Relaxed structures: BPO4

Biaxial strain was applied to BPO4 in the (001) plane. Positive strain is tensile. The atoms and the rest of the lattice relaxed, so that the only stress is the imposed one.

BPO4 (I-4), relaxed in PBEsol+D3(BJ) (Quantum ESPRESSO):
{"group": "I-4", "cell": {"a": 4.32, "c": 6.662}, "sites": [["B", "2c", 0, 0.5, 0.25], ["O", "8g", 0.1456, 0.7403, 0.127], ["P", "2a", 0, 0, 0]]}

BPO4 (I-4), -1.6% biaxial strain in the (001) plane, relaxed in PBEsol (VASP):
{"group": "I-4", "cell": {"a": 4.315, "c": 6.733}, "sites": [["B", "2c", 0, 0.5, 0.25], ["O", "8g", 0.1431, 0.7407, 0.127], ["P", "2a", 0, 0, 0]]}

BPO4 (I-4), -0.8% biaxial strain in the (001) plane, relaxed in PBEsol (VASP):
{"group": "I-4", "cell": {"a": 4.35, "c": 6.703}, "sites": [["B", "2c", 0, 0.5, 0.25], ["O", "8g", 0.1398, 0.7408, 0.127], ["P", "2a", 0, 0, 0]]}

BPO4 (I-4), +0.8% biaxial strain in the (001) plane, relaxed in PBEsol (VASP):
{"group": "I-4", "cell": {"a": 4.42, "c": 6.645}, "sites": [["B", "2c", 0, 0.5, 0.25], ["O", "8g", 0.133, 0.7411, 0.1269], ["P", "2a", 0, 0, 0]]}

BPO4 (I-4), +1.6% biaxial strain in the (001) plane, relaxed in PBEsol (VASP):
{"group": "I-4", "cell": {"a": 4.455, "c": 6.617}, "sites": [["B", "2c", 0, 0.5, 0.25], ["O", "8g", 0.1295, 0.7413, 0.1269], ["P", "2a", 0, 0, 0]]}

BPO4 (I-4), +1.6% biaxial strain in the (001) plane, relaxed in PBEsol+D3(BJ) (Quantum ESPRESSO):
{"group": "I-4", "cell": {"a": 4.388, "c": 6.603}, "sites": [["B", "2c", 0, 0.5, 0.25], ["O", "8g", 0.1394, 0.7406, 0.127], ["P", "2a", 0, 0, 0]]}

BPO4 (I-4), +1.6% biaxial strain in the (001) plane, other dimensions held, relaxed in PBEsol (VASP):
{"group": "I-4", "cell": {"a": 4.455, "c": 6.674}, "sites": [["B", "2c", 0, 0.5, 0.25], ["O", "8g", 0.1277, 0.7414, 0.1269], ["P", "2a", 0, 0, 0]]}
